Relaxed structures: BeO

In BeO, a fraction x of the Be atoms was replaced by Mg. Every composition used one cell of 16 atoms with 8 of these sites, and the atoms and the lattice relaxed.

BeO (P63mc), relaxed in mBEEF (VASP):
{"group": "P6_3mc", "cell": {"a": 2.692, "c": 4.371}, "sites": [["Be", "2b", "1/3", "2/3", 0.5001], ["O", "2b", "1/3", "2/3", 0.8779]]}

MgBe3O4 (P63mc), relaxed in PBEsol (Quantum ESPRESSO):
{"group": "P6_3mc", "cell": {"a": 5.729, "c": 4.516}, "sites": [["Be", "6c", 0.1573, 0.3147, 0.5014], ["Mg", "2b", "1/3", "2/3", 0.9883], ["O", "2b", "1/3", "2/3", 0.4255], ["O", "6c", 0.1501, 0.3002, 0.8646]]}

MgBe3O4 (P63mc), relaxed in mBEEF (VASP):
{"group": "P6_3mc", "cell": {"a": 5.723, "c": 4.503}, "sites": [["Be", "6c", 0.1569, 0.3139, 0.5018], ["Mg", "2b", "1/3", "2/3", 0.9872], ["O", "2b", "1/3", "2/3", 0.4238], ["O", "6c", 0.1504, 0.3008, 0.8652]]}

MgBeO2 (Pmc21), relaxed in r2SCAN (VASP):
{"group": "Pmc2_1", "cell": {"a": 2.981, "b": 5.242, "c": 4.676}, "sites": [["Be", "2a", 0, 0.3458, 0.4965], ["Mg", "2b", 0.5, 0.1839, 0.0109], ["O", "2a", 0, 0.3776, 0.1515], ["O", "2b", 0.5, 0.1866, 0.585]]}

MgBeO2 (Pmc21), relaxed in PBEsol (Quantum ESPRESSO):
{"group": "Pmc2_1", "cell": {"a": 2.978, "b": 5.248, "c": 4.697}, "sites": [["Be", "2a", 0, 0.3442, 0.4972], ["Mg", "2b", 0.5, 0.1854, 0.0098], ["O", "2a", 0, 0.3794, 0.1532], ["O", "2b", 0.5, 0.1865, 0.5838]]}

MgBeO2 (Pmc21), relaxed in mBEEF (VASP):
{"group": "Pmc2_1", "cell": {"a": 2.977, "b": 5.229, "c": 4.682}, "sites": [["Be", "2a", 0, 0.3457, 0.4964], ["Mg", "2b", 0.5, 0.1843, 0.0102], ["O", "2a", 0, 0.3772, 0.1518], ["O", "2b", 0.5, 0.1867, 0.5855]]}

Mg3BeO4 (P63mc), relaxed in PBEsol (Quantum ESPRESSO):
{"group": "P6_3mc", "cell": {"a": 6.29, "c": 4.897}, "sites": [["Be", "2b", "1/3", "2/3", 0.0048], ["Mg", "6c", 0.172, 0.3441, 0.4918], ["O", "2b", "1/3", "2/3", 0.3361], ["O", "6c", 0.1824, 0.3648, 0.8985]]}

Mg3BeO4 (P63mc), relaxed in mBEEF (VASP):
{"group": "P6_3mc", "cell": {"a": 6.261, "c": 4.895}, "sites": [["Be", "2b", "1/3", "2/3", 0.0057], ["Mg", "6c", 0.1721, 0.3442, 0.4927], ["O", "2b", "1/3", "2/3", 0.3363], ["O", "6c", 0.1818, 0.3635, 0.8973]]}

MgO (P63mc), relaxed in mBEEF (VASP):
{"group": "P6_3mc", "cell": {"a": 3.273, "c": 5.065}, "sites": [["Mg", "2b", "1/3", "2/3", 0.5066], ["O", "2b", "1/3", "2/3", 0.1154]]}
